Crystal record: Ta2RuCu (I4/mmm)

The starting structure is that of TaRu (P4/mmm), with 1/2 of the Ru replaced by Cu in one ordered arrangement.

Method
The geometry is from PBEsol (420 eV cutoff) under symmetry constraints. Values from the machine-learned potential PET-OMAD-S follow a separate relaxation.

Computing times, on virtual CPUs of a shared Intel Xeon (Granite Rapids) server
Method | k-points | One run
PBEsol | 13×13×13 | 92 s on 1 CPU
r2SCAN | 13×13×13 | 2 min on 1 CPU
PET-OMAD-S | n/a | under 1 s on 1 CPU
One run is the wall time to compute the 4-atom cell from scratch, at fixed geometry with those k-points, plus any analysis of its bands, orbitals and charges, which differs between methods.

The plasma energy is the unscreened one, from the bands' slopes on the Fermi surface, which was sampled on a fine grid of its own, and not on the k-mesh. It is not the plasmon's energy, which is shifted by transitions between bands. Among metals that have been measured, Drude fits to optical data mostly come within 10% of such values for simple and noble metals. They are up to about 40% lower for transition metals and their compounds, and lower still for strongly correlated ones. The mean over directions is a root mean square. Spin-orbit coupling can matter with Ta: in tests on metals with 5d elements, it lowered the plasma energy by 5% typically and 17% at most. The resistivity is only the part that phonons cause in a perfect, ordered crystal, by the Boltzmann equation with harmonic phonons and no thermal expansion. In tests, half of 39 compounds measured 1.2 to 2 times PBEsol's, in part from their defects. A third measured more, carbides often several times as much, and a few somewhat less. Spin-orbit coupling is left out, and can matter with Ta: in tests with Ta, W, Re, Ir and Pt, leaving it out put the resistivity 4 to 36% low. The mean over directions is the inverse of the mean conductivity, and is near a polycrystal's value.

Structure
The crystal is tetragonal, I4/mmm (No. 139), with a = 3.975 Å, c = 7.574 Å. Its sites are Cu 2b (0, 0, 1/2); Ru 2a (0, 0, 0); Ta 4d (0, 1/2, 1/4).

Properties
Property | PBEsol | PET-OMAD-S
Formation energy (eV/atom) | −0.071 | −0.084
Volume per atom (Å³) | 14.96 | 15.00
Resistivity from phonons at 300 K (mean over directions), in μΩ cm | 27.5 | n/a
Drude plasma energy (mean over directions), in eV | 5.72 | n/a

It has no band gap in PBEsol, and the states at the Fermi level are mainly Ta d and Ru d.

Stability
At 0 K, PBEsol finds no imaginary vibration in a supercell of 108 atoms.